Computed properties of C6H7NS3 (P21/m)

This crystal was built from C6H7NO3 (P21/m) by replacing O by S.

How was it computed?
The geometry is from HSE06+D3 (VASP, 520 eV cutoff) under symmetry constraints. Single-point runs followed with r2SCAN (our DFT code). Values from r2SCAN+D3(BJ) (our DFT code) follow a separate relaxation.

Computing times, on virtual CPUs of a shared AMD EPYC server
Method | k-points | One run
HSE06+D3 (VASP) | 3×3×2 | not given
r2SCAN+D3(BJ) (our DFT code) | 4×4×3 | 75 s on 1 CPU
r2SCAN (our DFT code) | 4×4×3 | 59 s on 1 CPU
HISS (our DFT code) | 3×3×2 | 73 s on 2 CPUs
One run is the wall time to compute the 34-atom cell from scratch, at fixed geometry with those k-points, plus any analysis of its bands, orbitals and charges, which differs between methods. Semilocal runs correct the energies, forces and stresses of HSE06+D3 (VASP) and HISS (our DFT code) for a coarse k-mesh, and a single run's time leaves them out.

An atom moved by 1.6 Å as the cell relaxed, so its bonds may not be those that it was built with. The formation energy's elemental references include diamond-cubic C and the S8 molecule. HSE06+D3 (VASP): In tests on layered crystals, this functional mostly had a layer's own lattice within 1%, but put the layers 2 to 3% too far apart. The HSE06+D3 k-mesh is coarse, which can put its gap about 0.05 eV off.

Where are the atoms?
The crystal is monoclinic, P21/m (No. 11), with a = 6.451 Å, b = 6.987 Å, c = 9.378 Å, β = 92.9°. Its sites are H 2e (0.031, 3/4, 0.393), 2e (0.850, 1/4, 0.190), 4f (0.026, 0.124, 0.306), 2e (0.228, 1/4, 0.058), 4f (0.468, 0.124, 0.065); C 2e (0.770, 1/4, 0.406), 2e (0.185, 3/4, 0.444), 2e (0.364, 3/4, 0.370), 2e (0.927, 1/4, 0.295), 2e (0.381, 3/4, 0.215), 2e (0.387, 1/4, 0.024); N 2e (0.569, 1/4, 0.368); S 2e (0.431, 1/4, 0.508), 2e (0.177, 3/4, 0.104), 2e (0.366, 1/4, 0.834).

What does the calculation predict?
Method | Band gap (eV) | Formation energy (eV/atom) | Volume per atom (Å³) | Harmonic-mean electron mass (m_e)
HSE06+D3 | 2.50 | n/a | 12.42 | 1.763
r2SCAN+D3(BJ) | 1.51 | −0.038 | 11.84 | 1.791
r2SCAN | 1.66 | n/a | n/a | 2.000

In HSE06+D3 the gap is nearly direct; the valence edge is mainly S p; the conduction edge is mainly C p and S p.

What is known of its stability?
At 0 K, rVV10 in our DFT code finds it unstable, with imaginary vibration at the zone centre (down to 45i cm⁻¹).